Relaxed structures: Co2Pt3Cu

In Co2Pt3Cu, a fraction x of the Pt atoms was replaced by Ni. Every composition used one cell of 12 atoms with 6 of these sites, and the atoms and the lattice relaxed.

Co2Pt3Cu (P4/mmm), spin-polarized, relaxed in r2SCAN+rVV10:
{"group": "P4/mmm", "cell": {"a": 2.694, "c": 10.925}, "sites": [["Co", "2g", 0, 0, 0.1688], ["Cu", "1b", 0, 0, 0.5], ["Pt", "1c", 0.5, 0.5, 0], ["Pt", "2h", 0.5, 0.5, 0.3318]]}

Co2Pt3Cu (P4/mmm), spin-polarized, relaxed in HSE06:
{"group": "P4/mmm", "cell": {"a": 2.803, "c": 10.688}, "sites": [["Co", "2g", 0, 0, 0.1691], ["Cu", "1b", 0, 0, 0.5], ["Pt", "1c", 0.5, 0.5, 0], ["Pt", "2h", 0.5, 0.5, 0.3342]]}

Co2NiPt2Cu (I4/mmm), spin-polarized, relaxed in PBEsol:
{"group": "I4/mmm", "cell": {"a": 3.694, "c": 21.609}, "sites": [["Co", "8g", 0, 0.5, 0.0868], ["Cu", "4d", 0, 0.5, 0.25], ["Ni", "4e", 0, 0, 0.1649], ["Pt", "2a", 0, 0, 0], ["Pt", "2b", 0, 0, 0.5], ["Pt", "4e", 0, 0, 0.3331]]}

Co2NiPt2Cu (I4/mmm), spin-polarized, relaxed in HSE06:
{"group": "I4/mmm", "cell": {"a": 3.862, "c": 21.652}, "sites": [["Co", "8g", 0, 0.5, 0.0857], ["Cu", "4d", 0, 0.5, 0.25], ["Ni", "4e", 0, 0, 0.1698], ["Pt", "2a", 0, 0, 0], ["Pt", "2b", 0, 0, 0.5], ["Pt", "4e", 0, 0, 0.3318]]}

Co4Ni3Pt3Cu2 (I4/mmm), spin-polarized, relaxed in PBEsol:
{"group": "I4/mmm", "cell": {"a": 3.612, "c": 21.79}, "sites": [["Co", "8g", 0, 0.5, 0.0836], ["Cu", "4d", 0, 0.5, 0.25], ["Ni", "2a", 0, 0, 0], ["Ni", "4e", 0, 0, 0.3367], ["Pt", "2b", 0, 0, 0.5], ["Pt", "4e", 0, 0, 0.165]]}

Co4Ni3Pt3Cu2 (I4/mmm), spin-polarized, relaxed in r2SCAN+rVV10:
{"group": "I4/mmm", "cell": {"a": 3.622, "c": 21.892}, "sites": [["Co", "8g", 0, 0.5, 0.0839], ["Cu", "4d", 0, 0.5, 0.25], ["Ni", "2a", 0, 0, 0], ["Ni", "4e", 0, 0, 0.3361], ["Pt", "2b", 0, 0, 0.5], ["Pt", "4e", 0, 0, 0.166]]}

Co4Ni3Pt3Cu2 (I4/mmm), spin-polarized, relaxed in HSE06:
{"group": "I4/mmm", "cell": {"a": 3.76, "c": 22.042}, "sites": [["Co", "8g", 0, 0.5, 0.0829], ["Cu", "4d", 0, 0.5, 0.25], ["Ni", "2a", 0, 0, 0], ["Ni", "4e", 0, 0, 0.3325], ["Pt", "2b", 0, 0, 0.5], ["Pt", "4e", 0, 0, 0.1672]]}

Co4Ni5PtCu2 (I4/mmm), spin-polarized, relaxed in PBEsol:
{"group": "I4/mmm", "cell": {"a": 3.531, "c": 21.14}, "sites": [["Co", "8g", 0, 0.5, 0.0881], ["Cu", "4d", 0, 0.5, 0.25], ["Ni", "2a", 0, 0, 0], ["Ni", "4e", 0, 0, 0.1663], ["Ni", "4e", 0, 0, 0.3335], ["Pt", "2b", 0, 0, 0.5]]}

Co4Ni5PtCu2 (I4/mmm), spin-polarized, relaxed in HSE06:
{"group": "I4/mmm", "cell": {"a": 3.649, "c": 21.631}, "sites": [["Co", "8g", 0, 0.5, 0.0876], ["Cu", "4d", 0, 0.5, 0.25], ["Ni", "2a", 0, 0, 0], ["Ni", "4e", 0, 0, 0.1702], ["Ni", "4e", 0, 0, 0.3313], ["Pt", "2b", 0, 0, 0.5]]}

Co2Ni3Cu (P4/mmm), spin-polarized, relaxed in r2SCAN+rVV10:
{"group": "P4/mmm", "cell": {"a": 2.454, "c": 10.559}, "sites": [["Co", "2g", 0, 0, 0.1679], ["Cu", "1b", 0, 0, 0.5], ["Ni", "1c", 0.5, 0.5, 0], ["Ni", "2h", 0.5, 0.5, 0.3296]]}

Co2Ni3Cu (P4/mmm), spin-polarized, relaxed in HSE06:
{"group": "P4/mmm", "cell": {"a": 2.499, "c": 10.869}, "sites": [["Co", "2g", 0, 0, 0.1661], ["Cu", "1b", 0, 0, 0.5], ["Ni", "1c", 0.5, 0.5, 0], ["Ni", "2h", 0.5, 0.5, 0.3326]]}
